Crystal record: TbNiAl4 (Cmcm)

The starting structure is Materials Project mp-4353.

VASP relaxed the atoms and the lattice in PBE, with PBE PAW potentials (Al, Ni_pv, Tb_3), a 520 eV cutoff, Gaussian smearing of 0.1 eV and 7×4×7 k-points along the computed cell's own vectors. The spins are collinear and spin–orbit coupling is left out, so no moment has an orbital part. An atom's moment is the part within a sphere round it, so the atoms' moments needn't add up to the cell's.

Computing times, on virtual CPUs of a shared Intel Xeon server
Method | k-points | Work | Runs | Total CPU time
PBE (VASP) | 7×4×7 | 1 cell of 12 atoms, relaxed | 6 | 2.8 h
A total includes any relaxation, mostly from another method's geometry, and further runs for band edges, spin states, other properties or references, whose cells and meshes can differ.

The 4f electrons of Tb are frozen in the core, as in Tb³⁺, so no computed moment includes theirs. By Hund's rules the free ion has 9 μB, from spin and orbit together, and a crystal's field can lower that. The PBE formation energy is against the pure elements, each relaxed by the same method, and has no fitted corrections. In a test on known compounds, such values lay typically 0.05 eV per atom from measured enthalpies, and over 0.18 in one case of ten. It doesn't show whether the crystal is stable against other compounds.

The crystal is orthorhombic, Cmcm (No. 63), with a = 4.069 Å, b = 15.433 Å, c = 6.626 Å. These and the sites are of the conventional cell, and the computed one has 12 atoms.

Element | Site | Position | Spin moment in PBE, without the 4f electrons of Tb (μB)
Al | 8f | 0, 0.3111, 0.0531 | 0.00
Al | 4b | 0, 1/2, 0 | 0.00
Al | 4c | 0, 0.0762, 3/4 | 0.00
Ni | 4c | 0, 0.2264, 3/4 | 0.00
Tb | 4c | 0, 0.1174, 1/4 | 0.00

Net spin moment of the 12-atom cell, without the 4f electrons of Tb: PBE gives 0.00 μB
Formation energy: PBE gives −0.553 eV/atom
Volume: PBE gives 17.34 Å³ per atom

In PBE the state given has no atom with a moment of 0.1 μB or more, and no gap or one of under 0.1 eV. Its spins started with sizes of 1.5 μB on Ni. The crystal was first relaxed from a start with parallel spins, and two other patterns of signs were then tried at that geometry. Both ended with much the same moments as the first. An order that wasn't tried may lie lower. The relaxation kept the symmetry of the atoms and their starting spins. Any distortions of under 0.02 Å were then averaged out.

The measured ordered moment of Tb is 8.6 μB (quoted by White et al., 2018; it includes the orbital moment).